Relaxed structures: La2O3

In La2O3, one O atom in 18 (6-fold site) was replaced by Si or Ge. All runs used one cell of 30 atoms, in which the atoms and the lattice relaxed.

Si substituting for O (6-fold site) in La2O3 (P-3m1), 1 in 18, spin-polarized, relaxed in r2SCAN (VASP):
{"group": "P-31m", "cell": {"a": 6.876, "c": 12.585}, "sites": [["La", "6k", 0, 0.3311, 0.618], ["La", "6k", 0, 0.3529, 0.136], ["O", "1b", 0, 0, 0.5], ["O", "2c", "1/3", "2/3", 0], ["O", "2d", "1/3", "2/3", 0.5], ["O", "6k", 0, 0.3244, 0.8115], ["O", "6k", 0, 0.339, 0.3306], ["Si", "1a", 0, 0, 0]]}

Si substituting for O (6-fold site) in La2O3 (P-3m1), 1 in 18, spin-polarized, relaxed in PBEsol (VASP):
{"group": "P-31m", "cell": {"a": 6.823, "c": 12.418}, "sites": [["La", "6k", 0, 0.3309, 0.6177], ["La", "6k", 0, 0.3529, 0.1354], ["O", "1b", 0, 0, 0.5], ["O", "2c", "1/3", "2/3", 0], ["O", "2d", "1/3", "2/3", 0.5], ["O", "6k", 0, 0.3232, 0.8118], ["O", "6k", 0, 0.3392, 0.3305], ["Si", "1a", 0, 0, 0]]}

Si substituting for O (6-fold site) in La2O3 (P-3m1), 1 in 18, spin-polarized, relaxed in HSE06 (VASP):
{"group": "P-31m", "cell": {"a": 6.852, "c": 12.601}, "sites": [["La", "6k", 0, 0.331, 0.6188], ["La", "6k", 0, 0.3525, 0.1363], ["O", "1b", 0, 0, 0.5], ["O", "2c", "1/3", "2/3", 0], ["O", "2d", "1/3", "2/3", 0.5], ["O", "6k", 0, 0.3243, 0.8112], ["O", "6k", 0, 0.3392, 0.3299], ["Si", "1a", 0, 0, 0]]}

Ge substituting for O (6-fold site) in La2O3 (P-3m1), 1 in 18, spin-polarized, relaxed in r2SCAN (VASP):
{"group": "P-31m", "cell": {"a": 6.878, "c": 12.595}, "sites": [["Ge", "1a", 0, 0, 0], ["La", "6k", 0, 0.331, 0.6179], ["La", "6k", 0, 0.3533, 0.1364], ["O", "1b", 0, 0, 0.5], ["O", "2c", "1/3", "2/3", 0], ["O", "2d", "1/3", "2/3", 0.5], ["O", "6k", 0, 0.3245, 0.8111], ["O", "6k", 0, 0.3391, 0.3308]]}

Ge substituting for O (6-fold site) in La2O3 (P-3m1), 1 in 18, spin-polarized, relaxed in PBEsol (VASP):
{"group": "P-31m", "cell": {"a": 6.828, "c": 12.425}, "sites": [["Ge", "1a", 0, 0, 0], ["La", "6k", 0, 0.3308, 0.6175], ["La", "6k", 0, 0.3534, 0.136], ["O", "1b", 0, 0, 0.5], ["O", "2c", "1/3", "2/3", 0], ["O", "2d", "1/3", "2/3", 0.5], ["O", "6k", 0, 0.3234, 0.8113], ["O", "6k", 0, 0.3393, 0.3308]]}

Ge substituting for O (6-fold site) in La2O3 (P-3m1), 1 in 18, spin-polarized, relaxed in HSE06 (VASP):
{"group": "P-31m", "cell": {"a": 6.855, "c": 12.618}, "sites": [["Ge", "1a", 0, 0, 0], ["La", "6k", 0, 0.331, 0.6186], ["La", "6k", 0, 0.3531, 0.1369], ["O", "1b", 0, 0, 0.5], ["O", "2c", "1/3", "2/3", 0], ["O", "2d", "1/3", "2/3", 0.5], ["O", "6k", 0, 0.3244, 0.8106], ["O", "6k", 0, 0.3393, 0.3301]]}
